Crystal record: Pt4ZnO8 (R-3m)

This crystal was derived from Ni4ZnO8 (R-3m) by replacing Ni by Pt.

How was it computed?
r2SCAN: meta-GGA DFT (VASP), gave the structure
CHGNet 0.3.0: machine-learned potential, relaxed for itself

Computing times, on virtual CPUs of a shared Intel Xeon server
Method | k-points | One run
r2SCAN (VASP) | 7×7×7 | 3.2 min on 16 CPUs
r2SCAN-L (VASP) | 7×7×7 | 5.1 min on 4 CPUs
CHGNet 0.3.0 | n/a | under 1 s on 1 CPU
One run is the wall time to compute the 13-atom cell from scratch, at fixed geometry with those k-points, plus any analysis of its bands, orbitals and charges, which differs between methods.

A machine-learned potential finds that this structure, once disturbed, distorts and gains at least 92 meV per atom. The density of states is a broadened average over interpolated bands, and can be 20% or more from the value at the Fermi level itself.

Where are the atoms?
The crystal is trigonal (R-3m). Its primitive cell in fractional coordinates:
a, b, c = 6.132, 6.132, 6.132 Å; α, β, γ = 61.81°, 61.81°, 61.81°
O 0.2311 0.2311 0.2311
O 0.7689 0.7689 0.7689
O 0.245 0.7947 0.245
O 0.755 0.2053 0.755
O 0.245 0.245 0.7947
O 0.755 0.755 0.2053
O 0.7947 0.245 0.245
O 0.2053 0.755 0.755
Pt 0.5 0.5 0.5
Pt 0 0 0.5
Pt 0.5 0 0
Pt 0 0.5 0
Zn 0 0 0

What is known of its stability?
At 0 K, CHGNet 0.3.0 finds it unstable, with imaginary vibration at the zone centre (down to 355i cm⁻¹).

What does the calculation predict?
Property | r2SCAN | CHGNet 0.3.0
Formation energy (eV/atom) | −0.529 | n/a
Volume per atom (Å³) | 13.05 | 13.03
Density of states within 0.4 eV of E_F (states/eV per atom) | 0.45 | n/a

It has no band gap in r2SCAN, and the states at the Fermi level are mainly Pt d and O p. The hybrid HSE06 in the program VASP has no result, as it failed a test of convergence.